Relaxed structures: Rh5Cd

A uniaxial stress strained Rh5Cd along [110]. Positive strain is tensile. Indices refer to the conventional cell of the ordered crystal (P4/mmm). On the cubic axes of the simpler crystal in which Cd and Rh aren't told apart, [110] is of the type <100>. The atoms and the rest of the lattice relaxed, so that the only stress is the imposed one.

Rh5Cd (P4/mmm), relaxed in r2SCAN+rVV10:
{"group": "P4/mmm", "cell": {"a": 2.726, "c": 11.605}, "sites": [["Cd", "1d", 0.5, 0.5, 0.5], ["Rh", "1a", 0, 0, 0], ["Rh", "2g", 0, 0, 0.3177], ["Rh", "2h", 0.5, 0.5, 0.1621]]}

Rh5Cd (P4/mmm), relaxed in HSEsol:
{"group": "P4/mmm", "cell": {"a": 2.706, "c": 11.484}, "sites": [["Cd", "1d", 0.5, 0.5, 0.5], ["Rh", "1a", 0, 0, 0], ["Rh", "2g", 0, 0, 0.3169], ["Rh", "2h", 0.5, 0.5, 0.1623]]}

Rh5Cd (P4/mmm), -1.2% uniaxial strain along [110], relaxed in r2SCAN:
{"group": "Cmmm", "cell": {"a": 3.824, "b": 3.884, "c": 11.702}, "sites": [["Cd", "2c", 0, 0.5, 0.5], ["Rh", "2a", 0, 0, 0], ["Rh", "4k", 0, 0, 0.3172], ["Rh", "4l", 0, 0.5, 0.1619]]}

Rh5Cd (P4/mmm), -1.2% uniaxial strain along [110], relaxed in PBEsol:
{"group": "Cmmm", "cell": {"a": 3.798, "b": 3.859, "c": 11.65}, "sites": [["Cd", "2c", 0, 0.5, 0.5], ["Rh", "2a", 0, 0, 0], ["Rh", "4k", 0, 0, 0.3174], ["Rh", "4l", 0, 0.5, 0.1618]]}

Rh5Cd (P4/mmm), -1.2% uniaxial strain along [110], relaxed in r2SCAN+rVV10:
{"group": "Cmmm", "cell": {"a": 3.81, "b": 3.87, "c": 11.657}, "sites": [["Cd", "2c", 0, 0.5, 0.5], ["Rh", "2a", 0, 0, 0], ["Rh", "4k", 0, 0, 0.3177], ["Rh", "4l", 0, 0.5, 0.162]]}

Rh5Cd (P4/mmm), -1.2% uniaxial strain along [110], relaxed in HSE06:
{"group": "Cmmm", "cell": {"a": 3.815, "b": 3.875, "c": 11.632}, "sites": [["Cd", "2c", 0, 0.5, 0.5], ["Rh", "2a", 0, 0, 0], ["Rh", "4k", 0, 0, 0.3164], ["Rh", "4l", 0, 0.5, 0.1621]]}

Rh5Cd (P4/mmm), -1.2% uniaxial strain along [110], relaxed in HSEsol:
{"group": "Cmmm", "cell": {"a": 3.78, "b": 3.841, "c": 11.536}, "sites": [["Cd", "2c", 0, 0.5, 0.5], ["Rh", "2a", 0, 0, 0], ["Rh", "4k", 0, 0, 0.3169], ["Rh", "4l", 0, 0.5, 0.1622]]}

Rh5Cd (P4/mmm), +1.2% uniaxial strain along [110], relaxed in r2SCAN:
{"group": "Cmmm", "cell": {"a": 3.858, "b": 3.917, "c": 11.601}, "sites": [["Cd", "2c", 0, 0.5, 0.5], ["Rh", "2a", 0, 0, 0], ["Rh", "4k", 0, 0, 0.3172], ["Rh", "4l", 0, 0.5, 0.1621]]}

Rh5Cd (P4/mmm), +1.2% uniaxial strain along [110], relaxed in PBEsol:
{"group": "Cmmm", "cell": {"a": 3.832, "b": 3.891, "c": 11.55}, "sites": [["Cd", "2c", 0, 0.5, 0.5], ["Rh", "2a", 0, 0, 0], ["Rh", "4k", 0, 0, 0.3175], ["Rh", "4l", 0, 0.5, 0.162]]}

Rh5Cd (P4/mmm), +1.2% uniaxial strain along [110], relaxed in r2SCAN+rVV10:
{"group": "Cmmm", "cell": {"a": 3.843, "b": 3.902, "c": 11.556}, "sites": [["Cd", "2c", 0, 0.5, 0.5], ["Rh", "2a", 0, 0, 0], ["Rh", "4k", 0, 0, 0.3177], ["Rh", "4l", 0, 0.5, 0.1622]]}

Rh5Cd (P4/mmm), +1.2% uniaxial strain along [110], relaxed in HSE06:
{"group": "Cmmm", "cell": {"a": 3.848, "b": 3.907, "c": 11.532}, "sites": [["Cd", "2c", 0, 0.5, 0.5], ["Rh", "2a", 0, 0, 0], ["Rh", "4k", 0, 0, 0.3164], ["Rh", "4l", 0, 0.5, 0.1621]]}

Rh5Cd (P4/mmm), +1.2% uniaxial strain along [110], relaxed in HSEsol:
{"group": "Cmmm", "cell": {"a": 3.813, "b": 3.872, "c": 11.435}, "sites": [["Cd", "2c", 0, 0.5, 0.5], ["Rh", "2a", 0, 0, 0], ["Rh", "4k", 0, 0, 0.3169], ["Rh", "4l", 0, 0.5, 0.1623]]}

Rh5Cd (P4/mmm), +2.4% uniaxial strain along [110], relaxed in r2SCAN:
{"group": "Cmmm", "cell": {"a": 3.846, "b": 3.963, "c": 11.553}, "sites": [["Cd", "2c", 0, 0.5, 0.5], ["Rh", "2a", 0, 0, 0], ["Rh", "4k", 0, 0, 0.3172], ["Rh", "4l", 0, 0.5, 0.1622]]}

Rh5Cd (P4/mmm), +2.4% uniaxial strain along [110], relaxed in PBEsol:
{"group": "Cmmm", "cell": {"a": 3.819, "b": 3.937, "c": 11.504}, "sites": [["Cd", "2c", 0, 0.5, 0.5], ["Rh", "2a", 0, 0, 0], ["Rh", "4k", 0, 0, 0.3175], ["Rh", "4l", 0, 0.5, 0.1621]]}

Rh5Cd (P4/mmm), +2.4% uniaxial strain along [110], relaxed in r2SCAN+rVV10:
{"group": "Cmmm", "cell": {"a": 3.831, "b": 3.949, "c": 11.508}, "sites": [["Cd", "2c", 0, 0.5, 0.5], ["Rh", "2a", 0, 0, 0], ["Rh", "4k", 0, 0, 0.3177], ["Rh", "4l", 0, 0.5, 0.1623]]}

Rh5Cd (P4/mmm), +2.4% uniaxial strain along [110], relaxed in HSE06:
{"group": "Cmmm", "cell": {"a": 3.836, "b": 3.954, "c": 11.483}, "sites": [["Cd", "2c", 0, 0.5, 0.5], ["Rh", "2a", 0, 0, 0], ["Rh", "4k", 0, 0, 0.3164], ["Rh", "4l", 0, 0.5, 0.1622]]}

Rh5Cd (P4/mmm), +2.4% uniaxial strain along [110], relaxed in HSEsol:
{"group": "Cmmm", "cell": {"a": 3.802, "b": 3.918, "c": 11.387}, "sites": [["Cd", "2c", 0, 0.5, 0.5], ["Rh", "2a", 0, 0, 0], ["Rh", "4k", 0, 0, 0.3169], ["Rh", "4l", 0, 0.5, 0.1624]]}

Rh5Cd (P4/mmm), +2.4% uniaxial strain along [110], other dimensions held, relaxed in r2SCAN:
{"group": "Cmmm", "cell": {"a": 3.87, "b": 3.963, "c": 11.651}, "sites": [["Cd", "2c", 0, 0.5, 0.5], ["Rh", "2a", 0, 0, 0], ["Rh", "4k", 0, 0, 0.3164], ["Rh", "4l", 0, 0.5, 0.1619]]}

Rh5Cd (P4/mmm), +2.4% uniaxial strain along [110], other dimensions held, relaxed in PBEsol:
{"group": "Cmmm", "cell": {"a": 3.845, "b": 3.937, "c": 11.599}, "sites": [["Cd", "2c", 0, 0.5, 0.5], ["Rh", "2a", 0, 0, 0], ["Rh", "4k", 0, 0, 0.3166], ["Rh", "4l", 0, 0.5, 0.1618]]}

Rh5Cd (P4/mmm), +2.4% uniaxial strain along [110], other dimensions held, relaxed in r2SCAN+rVV10:
{"group": "Cmmm", "cell": {"a": 3.856, "b": 3.949, "c": 11.605}, "sites": [["Cd", "2c", 0, 0.5, 0.5], ["Rh", "2a", 0, 0, 0], ["Rh", "4k", 0, 0, 0.3169], ["Rh", "4l", 0, 0.5, 0.162]]}

Rh5Cd (P4/mmm), +2.4% uniaxial strain along [110], other dimensions held, relaxed in HSE06:
{"group": "Cmmm", "cell": {"a": 3.861, "b": 3.954, "c": 11.581}, "sites": [["Cd", "2c", 0, 0.5, 0.5], ["Rh", "2a", 0, 0, 0], ["Rh", "4k", 0, 0, 0.3155], ["Rh", "4l", 0, 0.5, 0.1619]]}

Rh5Cd (P4/mmm), +2.4% uniaxial strain along [110], other dimensions held, relaxed in HSEsol:
{"group": "Cmmm", "cell": {"a": 3.826, "b": 3.918, "c": 11.484}, "sites": [["Cd", "2c", 0, 0.5, 0.5], ["Rh", "2a", 0, 0, 0], ["Rh", "4k", 0, 0, 0.316], ["Rh", "4l", 0, 0.5, 0.1621]]}
